Relaxed structures: Cd6S3Se2Te

In Cd6S3Se2Te, every Cd atom was replaced by Mg or Hg. Each began in the structure of Cd6S3Se2Te, and the atoms and the lattice relaxed within its symmetry.

Hg6S3Se2Te (Cm), held on the lattice of Cd6S3Se2Te, relaxed in PBEsol (Quantum ESPRESSO):
{"group": "Cm", "cell": {"a": 15.743, "b": 4.269, "c": 10.145, "beta": 105.37}, "sites": [["Hg", "2a", 0.0561, 0, 0.6368], ["Hg", "2a", 0.1035, 0, 0.2041], ["Hg", "2a", 0.2202, 0.5, 0.9296], ["Hg", "2a", 0.2918, 0.5, 0.5639], ["Hg", "2a", 0.3908, 0, 0.2719], ["Hg", "2a", 0.4384, 0, 0.8939], ["S", "2a", 0.0124, 0.5, 0.1463], ["S", "2a", 0.0642, 0.5, 0.7741], ["S", "2a", 0.35, 0.5, 0.8224], ["Se", "2a", 0.2363, 0, 0.0884], ["Se", "2a", 0.4113, 0.5, 0.4288], ["Te", "2a", 0.1791, 0, 0.4858]]}
